NbMo3S4Se4 (Cm)

The starting structure is that of MoS2 (R3m), with 1/2 of the S replaced by Se and 1/4 of the Mo replaced by Nb in one ordered arrangement.

r2SCAN+D3(BJ): meta-GGA DFT (our DFT code), gave the structure
HSE06+D3(BJ): hybrid DFT (our DFT code), at the r2SCAN+D3(BJ) geometry
rVV10: plane-wave DFT (VASP), relaxed for itself

Computing times, on virtual CPUs of a shared Intel Xeon server
Method | k-points | One run
r2SCAN+D3(BJ) (our DFT code) | 9×9×3 | 9.8 min on 4 CPUs
r2SCAN+D3(BJ) (VASP) | 9×9×3 | not given
rVV10 (VASP) | 9×9×3 | not given
r2SCAN (our DFT code) | 9×9×3 | 3.8 min on 2 CPUs
HSE06+D3(BJ) (our DFT code) | 9×9×3 | 5 min on 12 CPUs
One run is the wall time to compute the 12-atom cell from scratch, at fixed geometry with those k-points, plus any analysis of its bands, orbitals and charges, which differs between methods.

The formation energy's elemental references include the S8 molecule. HSE06+D3(BJ) tends to make a metal's bands too wide and its moments too large, so a GGA is often nearer to measurement. The density of states is a broadened average over interpolated bands, and can be 20% or more from the value at the Fermi level itself. The k-mesh alone can make changes of about 3% in the density of states, so its trend here is hardly resolved.

The crystal is monoclinic (Cm). Its primitive cell in POSCAR format:
NbMo3S4Se4
1.0
0 -3.2882 0
-6.3066 1.6441 0.0939
1.6492 0 -11.2785
S Se Nb Mo
4 4 1 3
Direct
0.3777 0.7554 0.3975
0.6235 0.2469 0.4402
0.8757 0.7515 0.6369
0.1254 0.2508 0.6807
0.8681 0.7362 0.1492
0.1321 0.2643 0.1959
0.3684 0.7369 0.8935
0.6314 0.2629 0.9404
0.5006 0.0013 0.7406
0.0001 0.0003 0.0042
0.5002 0.0004 0.2577
0.0006 0.0013 0.4971

Property | Method and value
Formation energy (eV/atom) | r2SCAN+D3(BJ) gives −0.964, rVV10 gives −0.825
Volume per atom (Å³) | r2SCAN+D3(BJ) gives 19.45, rVV10 gives 20.25
Density of states within 0.4 eV of E_F (states/eV per atom) | r2SCAN+D3(BJ) gives 0.29, HSE06+D3(BJ) gives 0.21, rVV10 gives 0.35

It has no band gap in r2SCAN+D3(BJ), and the states at the Fermi level are mainly Mo d and Nb d. It has none in HSE06+D3(BJ) either.